Relaxed structures: NbWMo

Films of NbWMo were cut with (001), (100) or (110) faces. Each has the bulk's composition, and bare surfaces. Indices refer to the conventional cell of the ordered crystal (C2/m). On the hexagonal axes of the simpler crystal in which Nb and W aren't told apart, (100) is of the type {10-10} and (110) is of the type {10-10}. The in-plane lattice was held at the bulk's, and all atoms relaxed.

The (001) surface of NbWMo (C2/m), 9.0 Å film, relaxed in r2SCAN:
12
Lattice="5.3053 -0.0009 0 -1.9248 4.0898 0 0 0 21.2752" pbc="T T F"
Nb 1.271 0.598 6.583
Mo 3.528 1.661 7.388
W 0.717 2.835 7.999
W 3.142 3.977 8.657
Mo 2.157 1.015 9.511
Nb -0.748 2.146 10.263
Nb 1.698 3.297 11.012
Mo 0.717 0.338 11.764
W 3.113 1.465 12.618
W 0.233 2.607 13.277
Mo 2.727 3.781 13.887
Nb 1.604 0.755 14.692

The (001) surface of NbWMo (C2/m), 9.0 Å film, relaxed in PBEsol:
12
Lattice="5.2693 -0.002 0 -1.9126 4.0639 0 0 0 21.2752" pbc="T T F"
Nb 1.255 0.591 6.62
Mo 3.516 1.655 7.403
W 0.714 2.818 8.017
W 3.121 3.951 8.682
Mo 2.142 1.008 9.519
Nb -0.741 2.133 10.264
Nb 1.683 3.274 11.011
Mo 0.713 0.336 11.756
W 3.09 1.455 12.594
W 0.229 2.59 13.258
Mo 2.696 3.751 13.872
Nb 1.6 0.753 14.655

The (100) surface of NbWMo (C2/m), 7.8 Å film, relaxed in r2SCAN:
12
Lattice="5.56 0 0 0 4.5201 0 0 0 19.5097" pbc="T T F"
Nb 2.362 2.26 6.55
W 5.16 2.26 6.723
Mo 1.377 0 7.777
Mo 4.194 0 7.785
W 0.468 2.26 9.079
Nb 3.227 2.26 9.099
W 2.295 0 10.43
Nb 5.096 0 10.41
Mo 1.386 2.26 11.733
Mo 4.129 2.26 11.725
W 3.163 0 12.787
Nb 0.401 0 12.959

The (100) surface of NbWMo (C2/m), 7.8 Å film, relaxed in PBEsol:
12
Lattice="5.5226 0 0 0 4.4914 0 0 0 19.5097" pbc="T T F"
Nb 2.351 2.246 6.58
W 5.119 2.246 6.736
Mo 1.375 0 7.789
Mo 4.165 0 7.8
W 0.466 2.246 9.09
Nb 3.206 2.246 9.106
W 2.279 0 10.42
Nb 5.061 0 10.404
Mo 1.369 2.246 11.72
Mo 4.102 2.246 11.71
W 3.148 0 12.774
Nb 0.393 0 12.93

The (110) surface of NbWMo (C2/m), 7.8 Å film, relaxed in r2SCAN:
12
Lattice="5.3053 -0.0013 0 -2.4007 4.7423 0 0 0 19.4993" pbc="T T F"
Nb 4.145 0.28 6.565
W 0.267 2.588 6.706
Mo 1.672 0.619 7.792
Mo 3.176 2.961 7.77
W 4.566 1.002 9.096
Nb 0.747 3.357 9.078
W 2.188 1.377 10.403
Nb -1.699 3.765 10.421
Mo -0.224 1.761 11.707
Mo 1.176 4.159 11.729
W -1.22 4.534 12.793
Nb 2.609 2.098 12.934

The (110) surface of NbWMo (C2/m), 7.8 Å film, relaxed in PBEsol:
12
Lattice="5.2693 -0.0017 0 -2.3848 4.7112 0 0 0 19.4993" pbc="T T F"
Nb 4.112 0.272 6.589
W 0.265 2.575 6.72
Mo 1.664 0.613 7.804
Mo 3.148 2.944 7.786
W 4.536 0.993 9.101
Nb 0.739 3.337 9.088
W 2.171 1.369 10.398
Nb -1.686 3.738 10.411
Mo -0.226 1.751 11.695
Mo 1.174 4.13 11.714
W -1.211 4.5 12.779
Nb 2.595 2.091 12.911
